Relaxed structures: NiAl6

Films of NiAl6 with (11-20) faces were cut to different thicknesses. Each has the bulk's composition, and bare surfaces. The in-plane lattice was held at the bulk's, and all atoms relaxed.

The (11-20) surface of NiAl6 (R-3m), 7.0 Å film, relaxed in PBEsol (VASP):
35
Lattice="15.3465 -0.0135 0 -0.5149 4.862 0 0 0 18.6302" pbc="T T F"
Al 5.723 1.364 6.483
Al 11.651 2.13 6.544
Al 3.18 2.718 6.544
Al 9.108 3.485 6.483
Al 14.105 0.709 6.555
Al 0.726 4.139 6.555
Ni 7.673 -0.007 6.852
Al 3.468 0.319 7.881
Al 9.449 1.07 7.876
Al 0.985 1.709 7.9
Ni 7.416 2.424 7.877
Al 13.847 3.139 7.9
Al 5.383 3.778 7.876
Al 11.363 4.529 7.881
Ni 7.673 -0.007 9.315
Al 14.069 0.702 9.315
Al 5.709 1.365 9.315
Al 11.634 2.111 9.315
Al 3.197 2.738 9.315
Al 9.123 3.483 9.315
Al 0.762 4.146 9.315
Al 3.468 0.319 10.749
Al 0.985 1.709 10.73
Al 13.847 3.139 10.73
Al 11.363 4.529 10.749
Al 9.449 1.07 10.754
Ni 7.416 2.424 10.754
Al 5.383 3.778 10.754
Ni 7.673 -0.007 11.779
Al 14.105 0.709 12.075
Al 5.723 1.364 12.147
Al 11.651 2.13 12.086
Al 3.18 2.718 12.086
Al 9.108 3.485 12.147
Al 0.726 4.139 12.075
